Relaxed structures: Mg2Hg3SSe4

In Mg2Hg3SSe4, every Mg atom was replaced by Be, Zn or Pb. Each began in the structure of Mg2Hg3SSe4, and the atoms and the lattice relaxed within its symmetry.

Mg2Hg3SSe4 (R3m), relaxed in PBEsol (VASP):
{"group": "R3m", "cell": {"a": 4.261, "c": 51.693}, "sites": [["Hg", "3a", 0, 0, 0.3988], ["Hg", "3a", 0, 0, 0.5973], ["Hg", "3a", 0, 0, 0.802], ["Mg", "3a", 0, 0, 0.2036], ["Mg", "3a", 0, 0, 0.9993], ["S", "3a", 0, 0, 0.5479], ["Se", "3a", 0, 0, 0.1536], ["Se", "3a", 0, 0, 0.3473], ["Se", "3a", 0, 0, 0.7508], ["Se", "3a", 0, 0, 0.9494]]}

Mg2Hg3SSe4 (R3m), relaxed in BEEF-vdW (VASP):
{"group": "R3m", "cell": {"a": 4.345, "c": 53.285}, "sites": [["Hg", "3a", 0, 0, 0.3981], ["Hg", "3a", 0, 0, 0.5973], ["Hg", "3a", 0, 0, 0.802], ["Mg", "3a", 0, 0, 0.2036], ["Mg", "3a", 0, 0, 0.9992], ["S", "3a", 0, 0, 0.5479], ["Se", "3a", 0, 0, 0.1545], ["Se", "3a", 0, 0, 0.3466], ["Se", "3a", 0, 0, 0.7509], ["Se", "3a", 0, 0, 0.9501]]}

Mg2Hg3SSe4 (R3m), relaxed in LDA (SIESTA):
{"group": "R3m", "cell": {"a": 4.256, "c": 51.495}, "sites": [["Hg", "3a", 0, 0, 0.1978], ["Hg", "3a", 0, 0, 0.4029], ["Hg", "3a", 0, 0, 0.6014], ["Mg", "3a", 0, 0, 0.0006], ["Mg", "3a", 0, 0, 0.7961], ["S", "3a", 0, 0, 0.4522], ["Se", "3a", 0, 0, 0.0506], ["Se", "3a", 0, 0, 0.2492], ["Se", "3a", 0, 0, 0.6529], ["Se", "3a", 0, 0, 0.8462]]}

Be2Hg3SSe4 (R3m), unstable to distortion according to a learned potential, relaxed in PBEsol (VASP):
{"group": "R3m", "cell": {"a": 3.971, "c": 50.832}, "sites": [["Be", "3a", 0, 0, 0.2035], ["Be", "3a", 0, 0, 0.9972], ["Hg", "3a", 0, 0, 0.3936], ["Hg", "3a", 0, 0, 0.5961], ["Hg", "3a", 0, 0, 0.8026], ["S", "3a", 0, 0, 0.5473], ["Se", "3a", 0, 0, 0.1606], ["Se", "3a", 0, 0, 0.3426], ["Se", "3a", 0, 0, 0.7521], ["Se", "3a", 0, 0, 0.9543]]}

Be2Hg3SSe4 (R3m), unstable to distortion according to a learned potential, relaxed in BEEF-vdW (VASP):
{"group": "R3m", "cell": {"a": 4.049, "c": 52.298}, "sites": [["Be", "3a", 0, 0, 0.0033], ["Be", "3a", 0, 0, 0.7968], ["Hg", "3a", 0, 0, 0.1973], ["Hg", "3a", 0, 0, 0.404], ["Hg", "3a", 0, 0, 0.6068], ["S", "3a", 0, 0, 0.4527], ["Se", "3a", 0, 0, 0.0452], ["Se", "3a", 0, 0, 0.2476], ["Se", "3a", 0, 0, 0.6577], ["Se", "3a", 0, 0, 0.8386]]}

Zn2Hg3SSe4 (R3m), relaxed in PBEsol (VASP):
{"group": "R3m", "cell": {"a": 4.145, "c": 51.546}, "sites": [["Hg", "3a", 0, 0, 0.198], ["Hg", "3a", 0, 0, 0.403], ["Hg", "3a", 0, 0, 0.6032], ["S", "3a", 0, 0, 0.452], ["Se", "3a", 0, 0, 0.0487], ["Se", "3a", 0, 0, 0.2487], ["Se", "3a", 0, 0, 0.6542], ["Se", "3a", 0, 0, 0.844], ["Zn", "3a", 0, 0, 0.0015], ["Zn", "3a", 0, 0, 0.7967]]}

Zn2Hg3SSe4 (R3m), relaxed in BEEF-vdW (VASP):
{"group": "R3m", "cell": {"a": 4.259, "c": 53.135}, "sites": [["Hg", "3a", 0, 0, 0.3967], ["Hg", "3a", 0, 0, 0.597], ["Hg", "3a", 0, 0, 0.802], ["S", "3a", 0, 0, 0.5481], ["Se", "3a", 0, 0, 0.1563], ["Se", "3a", 0, 0, 0.3457], ["Se", "3a", 0, 0, 0.7513], ["Se", "3a", 0, 0, 0.9515], ["Zn", "3a", 0, 0, 0.2031], ["Zn", "3a", 0, 0, 0.9983]]}

Pb2Hg3SSe4 (R3m), relaxed in PBEsol (VASP) (doubtful: the cells may differ in a second way, such as a distortion that only some of them made, so their differences needn't come from the stated change):
{"group": "R3m", "cell": {"a": 4.298, "c": 53.627}, "sites": [["Hg", "3a", 0, 0, 0.0348], ["Hg", "3a", 0, 0, 0.7678], ["Hg", "3a", 0, 0, 0.8986], ["Pb", "3a", 0, 0, 0.161], ["Pb", "3a", 0, 0, 0.2916], ["S", "3a", 0, 0, 0.8518], ["Se", "3a", 0, 0, 0.4545], ["Se", "3a", 0, 0, 0.5854], ["Se", "3a", 0, 0, 0.7189], ["Se", "3a", 0, 0, 0.9856]]}

Pb2Hg3SSe4 (R3m), relaxed in BEEF-vdW (VASP) (doubtful: the cells may differ in a second way, such as a distortion that only some of them made, so their differences needn't come from the stated change):
{"group": "R3m", "cell": {"a": 4.424, "c": 55.607}, "sites": [["Hg", "3a", 0, 0, 0.1017], ["Hg", "3a", 0, 0, 0.2325], ["Hg", "3a", 0, 0, 0.9654], ["Pb", "3a", 0, 0, 0.7076], ["Pb", "3a", 0, 0, 0.8382], ["S", "3a", 0, 0, 0.1483], ["Se", "3a", 0, 0, 0.0144], ["Se", "3a", 0, 0, 0.2813], ["Se", "3a", 0, 0, 0.4149], ["Se", "3a", 0, 0, 0.5457]]}

Pb2Hg3SSe4 (R3m), relaxed in LDA (SIESTA) (doubtful: the cells may differ in a second way, such as a distortion that only some of them made, so their differences needn't come from the stated change):
{"group": "R3m", "cell": {"a": 4.279, "c": 53.729}, "sites": [["Hg", "3a", 0, 0, 0.4153], ["Hg", "3a", 0, 0, 0.5516], ["Hg", "3a", 0, 0, 0.6821], ["Pb", "3a", 0, 0, 0.1584], ["Pb", "3a", 0, 0, 0.2889], ["S", "3a", 0, 0, 0.5982], ["Se", "3a", 0, 0, 0.4644], ["Se", "3a", 0, 0, 0.731], ["Se", "3a", 0, 0, 0.8647], ["Se", "3a", 0, 0, 0.9954]]}
